Relaxed structures: In2GaP2As

In In2GaP2As, every P atom was replaced by N or Sb. Each began in the structure of In2GaP2As, and the atoms and the lattice relaxed within its symmetry.

In2GaP2As (Imm2), relaxed in PBEsol (VASP):
{"group": "Imm2", "cell": {"a": 4.103, "b": 12.271, "c": 5.816}, "sites": [["As", "2b", 0, 0.5, 0.7251], ["Ga", "2a", 0, 0, 0.9881], ["In", "4d", 0, 0.332, 0.0058], ["P", "4d", 0, 0.1596, 0.7626]]}

In2GaN2As (Imm2), relaxed in PBE (CP2K):
{"group": "Imm2", "cell": {"a": 3.749, "b": 10.927, "c": 5.377}, "sites": [["As", "2b", 0, 0.5, 0.7221], ["Ga", "2a", 0, 0, 0.9329], ["In", "4d", 0, 0.314, 0.036], ["N", "4d", 0, 0.1618, 0.7615]]}
